Relaxed structures: LiGeNO

In LiGeNO, every Ge atom was replaced by Si or Pb. Each began in the structure of LiGeNO, and the atoms and the lattice relaxed within its symmetry.

LiGeNO (R3m), relaxed in PBEsol (Quantum ESPRESSO):
{"group": "R3m", "cell": {"a": 3.069, "c": 15.786}, "sites": [["Ge", "3a", 0, 0, 0.4889], ["Li", "3a", 0, 0, 0.0002], ["N", "3a", 0, 0, 0.8654], ["O", "3a", 0, 0, 0.3792]]}

LiGeNO (R3m), relaxed in LDA (GPAW):
{"group": "R3m", "cell": {"a": 3.054, "c": 15.663}, "sites": [["Ge", "3a", 0, 0, 0.4894], ["Li", "3a", 0, 0, 0.9998], ["N", "3a", 0, 0, 0.8659], ["O", "3a", 0, 0, 0.3787]]}

LiSiNO (R3m), relaxed in PBEsol (Quantum ESPRESSO):
{"group": "R3m", "cell": {"a": 2.923, "c": 15.446}, "sites": [["Li", "3a", 0, 0, 0.0005], ["N", "3a", 0, 0, 0.1388], ["O", "3a", 0, 0, 0.6152], ["Si", "3a", 0, 0, 0.5117]]}

LiSiNO (R3m), relaxed in LDA (GPAW):
{"group": "R3m", "cell": {"a": 2.911, "c": 15.344}, "sites": [["Li", "3a", 0, 0, 0.0012], ["N", "3a", 0, 0, 0.1386], ["O", "3a", 0, 0, 0.6153], ["Si", "3a", 0, 0, 0.5111]]}

LiPbNO (R3m), relaxed in PBEsol (Quantum ESPRESSO):
{"group": "R3m", "cell": {"a": 3.48, "c": 16.614}, "sites": [["Li", "3a", 0, 0, 0.0004], ["N", "3a", 0, 0, 0.8751], ["O", "3a", 0, 0, 0.3674], ["Pb", "3a", 0, 0, 0.4909]]}

LiPbNO (R3m), relaxed in LDA (GPAW):
{"group": "R3m", "cell": {"a": 3.449, "c": 16.322}, "sites": [["Li", "3a", 0, 0, 0.9997], ["N", "3a", 0, 0, 0.125], ["O", "3a", 0, 0, 0.6331], ["Pb", "3a", 0, 0, 0.5084]]}

LiPbNO (R3m), held on the lattice of LiGeNO, relaxed in r2SCAN (VASP):
{"group": "R3m", "cell": {"a": 3.068, "c": 15.722}, "sites": [["Li", "3a", 0, 0, 0.0005], ["N", "3a", 0, 0, 0.8859], ["O", "3a", 0, 0, 0.3602], ["Pb", "3a", 0, 0, 0.4873]]}

LiPbNO (R3m), held on the lattice of LiGeNO, relaxed in PBEsol (Quantum ESPRESSO):
{"group": "R3m", "cell": {"a": 3.069, "c": 15.786}, "sites": [["Li", "3a", 0, 0, 0.0004], ["N", "3a", 0, 0, 0.886], ["O", "3a", 0, 0, 0.3605], ["Pb", "3a", 0, 0, 0.487]]}

LiPbNO (R3m), held on the lattice of LiGeNO, relaxed in LDA (GPAW):
{"group": "R3m", "cell": {"a": 3.054, "c": 15.663}, "sites": [["Li", "3a", 0, 0, 0.0002], ["N", "3a", 0, 0, 0.8853], ["O", "3a", 0, 0, 0.361], ["Pb", "3a", 0, 0, 0.4873]]}
